Relaxed structures: ZrSSe

In ZrSSe, one Zr atom in 8 (next to 4 S and 2 Se) was replaced by Nb or Ta. All runs used one cell of 24 atoms, in which the atoms and the lattice relaxed.

ZrSSe (Pm), relaxed in r2SCAN+D3(BJ) (our DFT code):
{"group": "Pm", "cell": {"a": 6.46, "b": 3.732, "c": 12.043, "beta": 90.51}, "sites": [["S", "1a", 0.8369, 0, 0.8796], ["S", "1b", 0.328, 0.5, 0.3817], ["S", "1b", 0.334, 0.5, 0.8805], ["S", "1b", 0.6717, 0.5, 0.1142], ["Se", "1a", 0.1637, 0, 0.6309], ["Se", "1a", 0.1736, 0, 0.1298], ["Se", "1a", 0.8265, 0, 0.366], ["Se", "1b", 0.6658, 0.5, 0.63], ["Zr", "1a", 0.4936, 0, 0.4969], ["Zr", "1a", 0.5063, 0, 0.9966], ["Zr", "1b", 0.0018, 0.5, 0.9959], ["Zr", "1b", 0.9982, 0.5, 0.4979]]}

ZrSSe (Pm), relaxed in rVV10 (our DFT code):
{"group": "Pm", "cell": {"a": 6.52, "b": 3.766, "c": 12.034, "beta": 90.57}, "sites": [["S", "1a", 0.837, 0, 0.8779], ["S", "1b", 0.3275, 0.5, 0.3802], ["S", "1b", 0.3341, 0.5, 0.8789], ["S", "1b", 0.6723, 0.5, 0.1155], ["Se", "1a", 0.1636, 0, 0.6335], ["Se", "1a", 0.1743, 0, 0.1323], ["Se", "1a", 0.8258, 0, 0.3632], ["Se", "1b", 0.6657, 0.5, 0.6325], ["Zr", "1a", 0.4933, 0, 0.4962], ["Zr", "1a", 0.5065, 0, 0.9967], ["Zr", "1b", 0.0021, 0.5, 0.9951], ["Zr", "1b", 0.998, 0.5, 0.4979]]}

ZrSSe (Pm), relaxed in BEEF-vdW (VASP):
{"group": "Pm", "cell": {"a": 6.506, "b": 3.759, "c": 12.957, "beta": 90.49}, "sites": [["S", "1a", 0.8368, 0, 0.8878], ["S", "1b", 0.3283, 0.5, 0.3894], ["S", "1b", 0.3339, 0.5, 0.8887], ["S", "1b", 0.6716, 0.5, 0.1066], ["Se", "1a", 0.1635, 0, 0.6228], ["Se", "1a", 0.1732, 0, 0.1226], ["Se", "1a", 0.8266, 0, 0.3732], ["Se", "1b", 0.666, 0.5, 0.6221], ["Zr", "1a", 0.494, 0, 0.4963], ["Zr", "1a", 0.5058, 0, 0.9973], ["Zr", "1b", 0.0017, 0.5, 0.9957], ["Zr", "1b", 0.9984, 0.5, 0.4976]]}

ZrSSe (Pm), relaxed in r2SCAN+D3(BJ)-ATM (our DFT code):
{"group": "Pm", "cell": {"a": 6.468, "b": 3.737, "c": 12.125, "beta": 90.52}, "sites": [["S", "1a", 0.328, 0, 0.3827], ["S", "1a", 0.334, 0, 0.8814], ["S", "1a", 0.6718, 0, 0.1133], ["S", "1b", 0.8369, 0.5, 0.8805], ["Se", "1a", 0.6658, 0, 0.6291], ["Se", "1b", 0.1636, 0.5, 0.63], ["Se", "1b", 0.1737, 0.5, 0.1289], ["Se", "1b", 0.8264, 0.5, 0.367], ["Zr", "1a", 0.0018, 0, 0.9959], ["Zr", "1a", 0.9982, 0, 0.4979], ["Zr", "1b", 0.4936, 0.5, 0.4969], ["Zr", "1b", 0.5062, 0.5, 0.9966]]}

ZrSSe (Pm), relaxed in HSE06+D3(BJ) (our DFT code):
{"group": "Pm", "cell": {"a": 6.358, "b": 3.673, "c": 11.597, "beta": 90.45}, "sites": [["S", "1a", 0.8363, 0, 0.8743], ["S", "1b", 0.3287, 0.5, 0.3759], ["S", "1b", 0.334, 0.5, 0.8753], ["S", "1b", 0.6711, 0.5, 0.1197], ["Se", "1a", 0.1646, 0, 0.6366], ["Se", "1a", 0.173, 0, 0.1352], ["Se", "1a", 0.8275, 0, 0.3604], ["Se", "1b", 0.6659, 0.5, 0.6355], ["Zr", "1a", 0.4935, 0, 0.4966], ["Zr", "1a", 0.5059, 0, 0.9967], ["Zr", "1b", 0.0014, 0.5, 0.9959], ["Zr", "1b", 0.9981, 0.5, 0.4979]]}

Nb substituting for Zr (next to 4 S and 2 Se) in ZrSSe (Pm), 1 in 8, spin-polarized, relaxed in r2SCAN+D3(BJ) (our DFT code):
24
Lattice="-6.4023 -3.6986 -0.0295 6.4023 -3.6986 0.0295 0.0558 3.6986 12.0295" pbc="T T T"
S 2.067 -5.548 1.393
S 2.107 -1.849 1.388
Se -1.083 -3.73 1.559
Se 5.319 -3.667 1.588
Se 1.133 -3.702 4.392
Se 1.133 0.003 4.392
S -2.08 -1.849 4.563
S 4.326 -1.849 4.598
Zr -3.133 -3.699 5.965
Zr -6.362 -1.849 5.966
Zr 0.041 -1.849 5.983
Zr -3.133 0 5.965
Se -1.012 -3.695 7.6
Se -4.226 -1.849 7.58
Se 2.172 -1.849 7.603
Se -1.012 -0.003 7.6
S -2.023 -1.849 10.59
S 1.064 -0.055 10.583
S -5.339 0.055 10.554
S -2.091 1.849 10.557
Nb 0.048 -1.849 12.026
Zr -3.194 -0.003 11.957
Zr 3.209 0.003 11.986
Zr 0.046 1.849 11.965

Nb substituting for Zr (next to 4 S and 2 Se) in ZrSSe (Pm), 1 in 8, spin-polarized, relaxed in rVV10 (our DFT code):
24
Lattice="-6.4614 -3.733 -0.0328 6.4614 -3.733 0.0328 0.0625 3.733 12.04" pbc="T T T"
Nb -0.009 -5.6 0.001
S 2.087 -5.6 1.413
S 2.125 -1.867 1.405
Se -1.097 -3.763 1.591
Se 5.365 -3.703 1.623
Se 1.15 -3.737 4.365
Se 1.15 0.004 4.365
S -2.095 -1.867 4.548
S 4.372 -1.867 4.588
Zr -3.157 -3.733 5.963
Zr -6.418 -1.867 5.97
Zr 0.046 -1.867 5.985
Zr -3.157 0 5.963
Se -1.017 -3.729 7.634
Se -4.26 -1.867 7.614
Se 2.194 -1.867 7.638
Se -1.017 -0.004 7.634
S -5.383 0.055 10.538
S -2.105 1.867 10.546
S -2.036 -1.867 10.577
S 1.079 -0.055 10.571
Zr -3.221 -0.004 11.96
Zr 3.241 0.004 11.993
Zr 0.052 1.867 11.966

Nb substituting for Zr (next to 4 S and 2 Se) in ZrSSe (Pm), 1 in 8, spin-polarized, relaxed in BEEF-vdW (VASP):
24
Lattice="-6.4465 -3.724 -0.0252 6.4465 -3.724 0.0252 0.0439 3.724 12.9498" pbc="T T T"
Nb -0.003 -5.586 0.019
S 2.09 -5.586 1.404
S 2.127 -1.862 1.395
Se -1.086 -3.752 1.59
Se 5.361 -3.696 1.615
Se 1.13 -3.726 4.818
Se 1.13 0.002 4.818
S -2.105 -1.862 5.015
S 4.344 -1.862 5.042
Zr 0.029 -5.586 6.445
Zr -3.166 -3.724 6.415
Zr 0.031 -1.862 6.437
Zr -3.166 0 6.415
Se -1.027 -3.722 8.073
Se -4.266 -1.862 8.055
Se 2.178 -1.862 8.077
Se -1.027 -0.002 8.073
S -2.043 -1.862 11.511
S 1.061 -0.057 11.5
S -5.385 0.057 11.475
S -2.114 1.862 11.473
Zr -3.227 -0.006 12.877
Zr 3.22 0.006 12.902
Zr 0.039 1.862 12.878

Nb substituting for Zr (next to 4 S and 2 Se) in ZrSSe (Pm), 1 in 8, spin-polarized, relaxed in r2SCAN+D3(BJ)-ATM (our DFT code):
24
Lattice="-6.411 -3.7034 -0.0301 6.411 -3.7034 0.0301 0.0566 3.7034 12.1211" pbc="T T T"
S 2.07 -5.555 1.392
S 2.109 -1.852 1.387
Se -1.085 -3.734 1.558
Se 5.326 -3.672 1.588
Se 1.135 -3.706 4.438
Se 1.135 0.003 4.438
S -2.082 -1.852 4.611
S 4.333 -1.852 4.645
Zr -3.136 -3.704 6.011
Zr -6.37 -1.852 6.011
Zr 0.041 -1.852 6.03
Zr -3.136 0 6.011
Se -1.013 -3.7 7.645
Se -4.231 -1.852 7.625
Se 2.176 -1.852 7.649
Se -1.013 -0.003 7.645
S -5.345 0.055 10.645
S -2.094 1.852 10.649
S -2.025 -1.852 10.682
S 1.066 -0.055 10.675
Zr -3.197 -0.003 12.047
Nb 0.049 -1.852 12.12
Zr 3.214 0.003 12.077
Zr 0.047 1.852 12.055

Nb substituting for Zr (next to 4 S and 2 Se) in ZrSSe (Pm), 1 in 8, spin-polarized, relaxed in HSE06+D3(BJ) (our DFT code):
24
Lattice="-6.2823 -3.6295 -0.0282 6.2823 -3.6295 0.0282 0.0543 3.6295 11.6144" pbc="T T T"
S 2.023 -5.444 1.41
S 2.07 -1.815 1.408
Se -1.058 -3.665 1.569
Se 5.225 -3.594 1.598
Se 1.109 -3.634 4.174
Se 1.109 0.005 4.174
S -2.043 -1.815 4.334
S 4.244 -1.815 4.37
Zr -3.076 -3.629 5.759
Zr -6.246 -1.815 5.764
Zr 0.037 -1.815 5.775
Zr -3.076 0 5.759
Se -0.998 -3.625 7.406
Se -4.145 -1.815 7.387
Se 2.131 -1.815 7.405
Se -0.998 -0.005 7.406
S -5.241 0.063 10.125
S -2.054 1.815 10.127
S -1.978 -1.815 10.161
S 1.041 -0.063 10.153
Zr -3.13 -0.002 11.546
Nb 0.051 -1.815 11.61
Zr 3.153 0.002 11.574
Zr 0.047 1.815 11.552

Ta substituting for Zr (next to 4 S and 2 Se) in ZrSSe (Pm), 1 in 8, spin-polarized, relaxed in r2SCAN+D3(BJ) (our DFT code):
24
Lattice="-6.3913 -3.6932 -0.0318 6.3913 -3.6932 0.0318 0.06 3.6932 12.0478" pbc="T T T"
S 2.04 -5.54 1.394
S 2.102 -1.847 1.39
Se -1.076 -3.738 1.557
Se 5.315 -3.649 1.589
Se 1.136 -3.697 4.4
Se 1.136 0.004 4.4
S -2.073 -1.847 4.568
S 4.322 -1.847 4.607
Zr -3.124 -3.694 5.975
Zr -6.348 -1.847 5.974
Zr 0.044 -1.847 5.992
Zr -3.124 0 5.975
Se -1.007 -3.69 7.611
Se -4.215 -1.847 7.593
Se 2.171 -1.847 7.615
Se -1.007 -0.004 7.611
S -1.996 -1.847 10.606
S 1.053 -0.075 10.601
S -5.338 0.075 10.569
S -2.086 1.847 10.57
Ta 0.058 -1.847 12.036
Zr -3.182 -0.002 11.975
Zr 3.209 0.002 12.007
Zr 0.044 1.847 11.99

Ta substituting for Zr (next to 4 S and 2 Se) in ZrSSe (Pm), 1 in 8, spin-polarized, relaxed in rVV10 (our DFT code):
24
Lattice="-6.4492 -3.7269 -0.0357 6.4492 -3.7269 0.0357 0.0677 3.7269 12.0599" pbc="T T T"
S 2.053 -5.59 1.413
S 2.119 -1.863 1.411
Se -1.092 -3.77 1.59
Se 5.358 -3.684 1.625
Se 1.154 -3.731 4.372
Se 1.154 0.004 4.372
S -2.086 -1.863 4.553
S 4.368 -1.863 4.597
Zr -3.145 -3.727 5.974
Zr -6.401 -1.863 5.977
Zr 0.051 -1.863 5.995
Zr -3.145 0 5.974
Se -1.011 -3.723 7.648
Se -4.247 -1.863 7.627
Se -1.011 -0.004 7.648
Se 2.194 -1.863 7.652
S -2.007 -1.863 10.598
S 1.069 -0.078 10.588
S -5.38 0.078 10.553
S -2.098 1.863 10.557
Ta 0.068 -1.863 12.048
Zr -3.207 -0.005 11.981
Zr 3.242 0.005 12.016
Zr 0.049 1.863 11.998

Ta substituting for Zr (next to 4 S and 2 Se) in ZrSSe (Pm), 1 in 8, spin-polarized, relaxed in BEEF-vdW (VASP):
24
Lattice="-6.4357 -3.7173 -0.0266 6.4357 -3.7173 0.0266 0.0459 3.7173 12.9676" pbc="T T T"
Ta 0.006 -5.576 0.001
S 2.057 -5.576 1.406
S 2.122 -1.859 1.401
Se -1.08 -3.76 1.589
Se 5.356 -3.675 1.616
Se 1.132 -3.719 4.825
Se 1.132 0.001 4.825
S -2.098 -1.859 5.02
S 4.34 -1.859 5.05
Zr -3.157 -3.717 6.425
Zr 0.034 -1.859 6.447
Zr -3.157 0 6.425
Zr 0.032 -5.576 6.454
Se -1.023 -3.716 8.086
Se -4.256 -1.859 8.068
Se 2.177 -1.859 8.09
Se -1.023 -0.001 8.086
S -2.018 -1.859 11.526
S 1.049 -0.078 11.515
S -5.387 0.078 11.488
S -2.11 1.859 11.481
Zr -3.217 -0.006 12.896
Zr 3.219 0.006 12.923
Zr 0.031 1.859 12.91

Ta substituting for Zr (next to 4 S and 2 Se) in ZrSSe (Pm), 1 in 8, spin-polarized, relaxed in r2SCAN+D3(BJ)-ATM (our DFT code):
24
Lattice="-6.3984 -3.6964 -0.0319 6.3984 -3.6964 0.0319 0.0598 3.6964 12.1384" pbc="T T T"
S 2.038 -5.545 1.393
S 2.104 -1.848 1.391
Se -1.078 -3.742 1.557
Se 5.321 -3.651 1.589
Se 1.137 -3.699 4.445
Se 1.137 0.003 4.445
S -2.074 -1.848 4.615
S 4.328 -1.848 4.653
Zr -3.127 -3.697 6.02
Zr -6.355 -1.848 6.018
Zr 0.044 -1.848 6.039
Zr -3.127 0 6.02
Se -4.22 -1.848 7.637
Se -1.008 -3.694 7.658
Se 2.174 -1.848 7.662
Se -1.008 -0.003 7.658
S -1.995 -1.848 10.699
S 1.053 -0.078 10.692
S -5.345 0.078 10.66
S -2.088 1.848 10.656
Ta 0.058 -1.848 12.13
Zr -3.187 -0.003 12.064
Zr 3.212 0.003 12.096
Zr 0.043 1.848 12.079
